Relaxed structures: W9GaSi17

A second Ga atom was put on Si sites at different distances from the first, in Ga-doped WSi2. All runs used one cell of 27 atoms, in which the atoms and the lattice relaxed.

W9GaSi17 (C2), relaxed in PBE:
{"group": "C2", "cell": {"a": 13.928, "b": 8.035, "c": 8.069, "beta": 124.92}, "sites": [["Ga", "2b", 0, 0.664, 0.5], ["Si", "2b", 0, 0.3352, 0.5], ["Si", "4c", 0.0264, 0.9176, 0.8321], ["Si", "4c", 0.0289, 0.5807, 0.8335], ["Si", "4c", 0.1364, 0.0806, 0.1655], ["Si", "4c", 0.1407, 0.4185, 0.1661], ["Si", "4c", 0.1664, 0.8358, 0.5012], ["Si", "4c", 0.167, 0.1639, 0.5], ["Si", "4c", 0.191, 0.4206, 0.8307], ["Si", "4c", 0.1963, 0.0814, 0.833], ["W", "2b", 0, 0.0058, 0.5], ["W", "4c", 0.0274, 0.2501, 0.8341], ["W", "4c", 0.1381, 0.7498, 0.1665], ["W", "4c", 0.1694, 0.4967, 0.5001], ["W", "4c", 0.198, 0.7518, 0.8402]]}

W9Ga2Si16 (P1), close pair, relaxed in PBE:
27
Lattice="0.0039 8.0798 -0.0143 6.999 -4.0365 -0.0138 -4.6471 0.0096 -6.58" pbc="T T T"
W 1.196 -2.023 -5.453
Si -1.107 -0.65 -5.499
Si -3.494 0.673 -5.478
Si 1.144 0.678 -5.505
W -1.137 2.013 -5.535
Si -3.474 3.391 -5.499
Si 1.234 3.408 -5.513
Si -1.201 4.687 -5.48
W -3.489 6.065 -5.493
Si 0.008 -1.301 -3.295
Ga 4.665 -1.316 -3.307
W 2.306 0.04 -3.314
Si -0.001 1.34 -3.302
Si 4.686 1.325 -3.301
Si 2.346 2.726 -3.311
W 0.064 4.071 -3.345
Si 2.359 5.353 -3.303
W -2.315 8.042 -3.307
Si 5.852 -3.354 -1.108
W 3.446 -2.052 -1.061
Si 1.144 -0.652 -1.095
Ga 5.821 -0.653 -1.12
Si 3.529 0.65 -1.129
W 1.2 2.002 -1.108
W 5.846 2.071 -1.112
Si 3.481 3.386 -1.115
Si 1.189 4.695 -1.113

W9Ga2Si16 (P1), middle pair, relaxed in PBE:
27
Lattice="0.0038 8.0797 0.0105 6.9985 -4.0366 -0.0099 -4.6623 -0.0109 -6.5925" pbc="T T T"
W 1.174 -2.033 -5.492
Si -1.13 -0.675 -5.498
Si -3.502 0.664 -5.494
Si 1.116 0.652 -5.519
W -1.147 2.019 -5.492
Si -3.472 3.382 -5.49
Si 1.215 3.383 -5.494
Si -1.202 4.667 -5.467
W -3.496 6.059 -5.489
W 2.275 0.018 -3.351
Si 0.005 -1.316 -3.304
Ga 4.658 -1.311 -3.28
Si -0.01 1.315 -3.305
Si 2.334 2.707 -3.29
W 4.668 3.99 -3.296
W 0.044 4.068 -3.298
Si -2.317 5.365 -3.291
Si 2.353 5.35 -3.289
Si 5.844 -3.373 -1.113
W 3.488 -2.084 -1.055
Si 5.828 -0.656 -1.101
Si 1.148 -0.648 -1.105
Ga 3.527 0.646 -1.122
W 1.125 2.04 -1.099
W 5.883 2.04 -1.097
Si 3.475 3.367 -1.088
Si 1.2 4.701 -1.088

W9Ga2Si16 (P1), far pair, relaxed in PBE:
27
Lattice="-0.0022 8.079 0.0105 7.0002 -4.0415 -0.0257 -4.6462 -0.0074 -6.5825" pbc="T T T"
W 1.233 -2.046 -5.497
Ga -1.125 -0.67 -5.489
Si -3.487 0.659 -5.469
Si 1.161 0.657 -5.504
W -1.13 2.045 -5.542
Si -3.468 3.379 -5.483
Si 1.209 3.381 -5.506
Si -1.186 4.688 -5.481
W -3.527 6.035 -5.481
Si 0.028 -1.321 -3.294
W 2.308 0.027 -3.296
Si -0.008 1.309 -3.317
Ga -2.32 2.72 -3.289
Si 2.33 2.713 -3.301
W 4.656 3.993 -3.263
W 0.041 4.062 -3.293
Si 2.351 5.34 -3.288
Si -2.324 5.37 -3.292
Si 5.866 -3.375 -1.129
W 3.479 -2.056 -1.108
Si 1.15 -0.657 -1.087
Si 5.808 -0.66 -1.106
Si 3.549 0.647 -1.126
W 1.16 2.016 -1.105
W 5.849 2.014 -1.119
Si 3.455 3.386 -1.107
Si 1.193 4.693 -1.093

WSi2 (C2), relaxed in PBE:
{"group": "C2", "cell": {"a": 4.614, "b": 7.992, "c": 6.646, "beta": 90.01}, "sites": [["Si", "2b", 0, 0.1636, 0.5], ["Si", "2b", 0, 0.8363, 0.5], ["Si", "4c", 0.2455, 0.0818, 0.1666], ["Si", "4c", 0.2455, 0.9182, 0.8334], ["W", "2b", 0, 0.5, 0.5], ["W", "4c", 0.25, 0.25, 0.8332]]}
